Relaxed structures: In3AlSe6

In In3AlSe6, one Se atom in 18 (site 2 of 6) was replaced by P or Bi. All runs used one cell of 30 atoms, in which the atoms and the lattice relaxed.

In3AlSe6 (Cm), relaxed in rVV10:
{"group": "Cm", "cell": {"a": 7.026, "b": 4.007, "c": 19.362, "beta": 97.06}, "sites": [["Al", "2a", 0.191, 0, 0.113], ["In", "2a", 0.1223, 0.5, 0.3989], ["In", "2a", 0.2813, 0.5, 0.9009], ["In", "2a", 0.3733, 0, 0.6021], ["Se", "2a", 0.0414, 0.5, 0.166], ["Se", "2a", 0.1461, 0, 0.9909], ["Se", "2a", 0.2225, 0.5, 0.6726], ["Se", "2a", 0.2698, 0, 0.3276], ["Se", "2a", 0.4247, 0, 0.8287], ["Se", "2a", 0.4276, 0.5, 0.4993]]}

In3AlSe6 (Cm), relaxed in r2SCAN+rVV10:
{"group": "Cm", "cell": {"a": 6.877, "b": 3.924, "c": 19.305, "beta": 96.7}, "sites": [["Al", "2a", 0.1892, 0, 0.1116], ["In", "2a", 0.1191, 0.5, 0.4013], ["In", "2a", 0.2844, 0.5, 0.9022], ["In", "2a", 0.3725, 0, 0.5998], ["Se", "2a", 0.0386, 0.5, 0.1638], ["Se", "2a", 0.1474, 0, 0.9911], ["Se", "2a", 0.2211, 0.5, 0.6686], ["Se", "2a", 0.267, 0, 0.3313], ["Se", "2a", 0.4291, 0, 0.8315], ["Se", "2a", 0.4317, 0.5, 0.4987]]}

P substituting for Se (site 2 of 6) in In3AlSe6 (Cm), 1 in 18, spin-polarized, relaxed in r2SCAN+D3(BJ):
30
Lattice="3.4462 -5.9062 -0.2023 -3.4462 -5.9062 0.2023 1.1709 0 -19.1081" pbc="T T T"
Se 3.617 -5.906 -19.045
Se 0.143 -7.891 -18.84
Se 0.143 -3.921 -18.84
In 2.596 -7.935 -17.252
In 2.596 -3.878 -17.252
In -0.962 -5.906 -17.055
P 1.454 -5.906 -16.213
Se 1.483 -9.845 -15.812
Se 1.483 -1.967 -15.812
Se 2.687 -7.846 -12.936
Se 2.687 -3.966 -12.936
Se -0.714 -5.906 -12.725
In 1.574 -9.842 -11.579
In 1.574 -1.97 -11.579
In 1.584 -5.906 -11.498
Se 1.059 -7.899 -9.588
Se 1.059 -3.913 -9.588
Se -2.381 -5.906 -9.395
In -0.362 -9.834 -7.631
In -0.382 -5.906 -7.613
In -0.362 -1.979 -7.631
Se 1.977 -5.906 -6.453
Se -1.469 -7.877 -6.219
Se -1.469 -3.935 -6.219
Se -0.076 -9.844 -3.108
Se -0.072 -5.906 -3.056
Se -0.076 -1.969 -3.108
Al 2.293 -5.906 -2.236
Al -1.182 -7.891 -2.032
Al -1.182 -3.922 -2.032

P substituting for Se (site 2 of 6) in In3AlSe6 (Cm), 1 in 18, spin-polarized, relaxed in rVV10:
30
Lattice="3.5195 -6.0345 -0.2186 -3.5195 -6.0345 0.2186 1.2844 0 -19.1351" pbc="T T T"
Se 3.816 -6.035 -19.072
Se 0.25 -8.063 -18.851
Se 0.25 -4.006 -18.851
In 2.751 -8.085 -17.258
In 2.751 -3.984 -17.258
In -0.836 -6.035 -17.01
P 1.618 -6.035 -16.134
Se 1.629 -10.052 -15.785
Se 1.629 -2.017 -15.785
Se 2.774 -8.006 -13.056
Se 2.774 -4.063 -13.056
Se -0.69 -6.035 -12.819
In 1.642 -10.054 -11.654
In 1.642 -2.015 -11.654
In 1.655 -6.035 -11.559
Se 1.133 -8.08 -9.623
Se 1.133 -3.989 -9.623
Se -2.376 -6.035 -9.412
In -0.359 -10.043 -7.601
In -0.39 -6.035 -7.569
In -0.359 -2.026 -7.601
Se 2.027 -6.035 -6.408
Se -1.494 -8.051 -6.144
Se -1.494 -4.018 -6.144
Se -0.078 -10.058 -3.156
Se -0.078 -2.011 -3.156
Se -0.072 -6.035 -3.108
Al 2.345 -6.035 -2.273
Al -1.201 -8.06 -2.054
Al -1.201 -4.009 -2.054

P substituting for Se (site 2 of 6) in In3AlSe6 (Cm), 1 in 18, spin-polarized, relaxed in r2SCAN+rVV10:
30
Lattice="3.4475 -5.9089 -0.2019 -3.4475 -5.9089 0.2019 1.1694 0 -19.1048" pbc="T T T"
Se 3.614 -5.909 -19.038
Se 0.139 -7.894 -18.833
Se 0.139 -3.923 -18.833
In 2.591 -7.938 -17.245
In 2.591 -3.88 -17.245
In -0.968 -5.909 -17.048
P 1.449 -5.909 -16.201
Se 1.478 -9.85 -15.803
Se 1.478 -1.968 -15.803
Se 2.689 -7.85 -12.937
Se 2.689 -3.968 -12.937
Se -0.711 -5.909 -12.728
In 1.577 -9.847 -11.579
In 1.577 -1.97 -11.579
In 1.587 -5.909 -11.495
Se 1.055 -7.903 -9.586
Se 1.055 -3.915 -9.586
Se -2.385 -5.909 -9.397
In -0.36 -9.838 -7.631
In -0.378 -5.909 -7.619
In -0.36 -1.98 -7.631
Se 1.98 -5.909 -6.45
Se -1.467 -7.879 -6.219
Se -1.467 -3.939 -6.219
Se -0.077 -9.848 -3.113
Se -0.073 -5.909 -3.061
Se -0.077 -1.97 -3.113
Al 2.293 -5.909 -2.236
Al -1.183 -7.894 -2.032
Al -1.183 -3.924 -2.032

Bi substituting for Se (site 2 of 6) in In3AlSe6 (Cm), 1 in 18, relaxed in r2SCAN+D3(BJ):
30
Lattice="3.3658 -5.9022 -0.3316 -3.4245 -5.9308 0.2231 1.5395 -0.1667 -19.479" pbc="T T T"
Se 0.612 -8.056 -19.366
In 3.176 -8.351 -18.568
In 3.266 -4.344 -18.211
Se 2.032 -9.554 -16.458
Se 1.475 -1.868 -16.173
In -0.077 -5.961 -15.74
Bi 2.881 -5.745 -15.618
Se 2.566 -7.882 -13.141
Se 2.573 -3.924 -13.146
Se -0.773 -5.911 -12.911
In 1.54 -9.865 -11.707
In 1.589 -5.924 -11.631
In 1.576 -1.958 -11.605
Se 4.045 -5.88 -10.087
Se 0.642 -7.922 -9.807
Se 0.61 -4.05 -9.761
In -0.401 -9.937 -7.891
In -0.375 -5.942 -7.823
In -0.414 -2.044 -7.793
Se 1.998 -5.969 -6.653
Se -1.432 -7.958 -6.473
Se -1.409 -4.017 -6.341
Se -0.049 -9.941 -3.367
Se -0.042 -6.055 -3.349
Se 0.016 -2.086 -3.301
Al 2.298 -6.008 -2.581
Al -1.047 -4.06 -2.266
Al -1.082 -8.018 -2.218
Se 2.777 -6.096 -0.317
Se -0.798 -4.366 0.021

Bi substituting for Se (site 2 of 6) in In3AlSe6 (Cm), 1 in 18, relaxed in rVV10:
30
Lattice="3.4375 -6.0313 -0.3547 -3.4925 -6.0571 0.2286 1.6373 -0.1985 -19.6752" pbc="T T T"
Se 0.687 -8.234 -19.589
In 3.307 -8.589 -18.803
In 3.408 -4.475 -18.457
Se 2.155 -9.799 -16.606
Se 1.55 -1.955 -16.317
In 0.031 -6.151 -15.953
Bi 3.073 -5.899 -15.773
Se 2.633 -8.04 -13.322
Se 2.638 -4.013 -13.329
Se -0.777 -6.039 -13.071
In 1.583 -10.083 -11.849
In 1.627 -6.045 -11.763
In 1.628 -1.992 -11.731
Se 0.713 -12.062 -9.964
Se 0.704 -8.081 -9.893
Se 0.704 -4.128 -9.845
In -0.404 -10.143 -7.917
In -0.367 -6.076 -7.853
In -0.404 -2.086 -7.811
Se 2.059 -6.101 -6.655
Se -1.44 -8.124 -6.451
Se -1.422 -4.11 -6.336
Se -0.043 -10.164 -3.461
Se -0.029 -6.197 -3.437
Se 0.019 -2.151 -3.378
Al 2.359 -6.153 -2.656
Al -1.094 -8.203 -2.287
Al -1.062 -4.167 -2.324
Se 2.886 -6.259 -0.359
Se -0.839 -4.515 0.006

Bi substituting for Se (site 2 of 6) in In3AlSe6 (Cm), 1 in 18, relaxed in r2SCAN+rVV10:
30
Lattice="3.3672 -5.9047 -0.3292 -3.4265 -5.9339 0.2266 1.5434 -0.157 -19.4776" pbc="T T T"
Se 0.614 -8.045 -19.353
Se 0.743 -4.526 -19.448
In 3.18 -8.343 -18.56
In 3.269 -4.331 -18.201
Se 2.038 -9.551 -16.446
Se 1.49 -1.871 -16.172
In -0.069 -5.958 -15.743
Bi 2.891 -5.748 -15.611
Se 2.567 -7.882 -13.142
Se 2.574 -3.922 -13.149
Se -0.774 -5.91 -12.912
In 1.541 -9.865 -11.703
In 1.59 -5.922 -11.63
In 1.577 -1.952 -11.606
Se 4.046 -5.877 -10.086
Se 0.642 -7.919 -9.804
Se 0.61 -4.045 -9.76
In -0.4 -9.936 -7.887
In -0.373 -5.94 -7.821
In -0.412 -2.039 -7.793
Se 2.001 -5.966 -6.649
Se -1.432 -7.956 -6.468
Se -1.408 -4.013 -6.338
Se -0.051 -9.944 -3.364
Se -0.044 -6.057 -3.348
Se 0.014 -2.085 -3.302
Al 2.298 -6.009 -2.575
Al -1.049 -4.061 -2.262
Al -1.084 -8.02 -2.21
Se 2.78 -6.095 -0.308
